Crystal record: La2TiFeO6 (P4/mmm)

This crystal was modelled from La2TiAlO6 (P4/mmm; itself made from LaAlO3 by substitution) by replacing Al by Fe.

PBEsol: plane-wave DFT, gave the structure
MACE-MPA-0: machine-learned potential, relaxed for itself

Computing times, on virtual CPUs of a shared Intel Xeon (Granite Rapids) server
Method | k-points | One run
PBEsol | 9×9×4 | 2.4 min on 1 CPU
HSE06 | 5×5×3 | 16 min on 2 CPUs
MACE-MPA-0 | n/a | under 1 s on 1 CPU
One run is the wall time to compute the 10-atom cell from scratch, at fixed geometry with those k-points, plus any analysis of its bands, orbitals and charges, which differs between methods.

A machine-learned potential finds that this structure, once disturbed, distorts and gains at least 93 meV per atom. The density of states is a broadened average over interpolated bands, and can be 20% or more from the value at the Fermi level itself. Bulk La2TiFeO6 was computed with parallel spins. At its relaxed geometry under PBEsol, the lower of two antiparallel starts ends within 15 meV per magnetic atom, so the true order is left open. A review of the runs doubts the spin moment per atom and band gap from HSE06, as the run may have ended in a false, metastable or unconverged electronic or spin state.

The crystal is tetragonal (P4/mmm). Its primitive cell in fractional coordinates:
a, b, c = 3.869, 3.869, 7.608 Å; α, β, γ = 90°, 90°, 90°
O 0.5 0 0
O 0 0.5 0
O 0 0 0.2481
O 0.5 0 0.5
O 0 0.5 0.5
O 0 0 0.7519
Fe 0 0 0
Ti 0 0 0.5
La 0.5 0.5 0.2329
La 0.5 0.5 0.7671

Property | PBEsol | MACE-MPA-0
Formation energy (eV/atom) | −2.913 | n/a
Spin moment per atom (μB) | 0.14 | n/a
Volume per atom (Å³) | 11.39 | 12.36
Density of states at E_F (states/eV per atom) | 0.45 | n/a

It has no band gap in PBEsol, and the states at the Fermi level are mainly Fe d.

At 0 K, MACE-MPA-0 finds it unstable, with imaginary vibration at the zone centre (down to 101i cm⁻¹).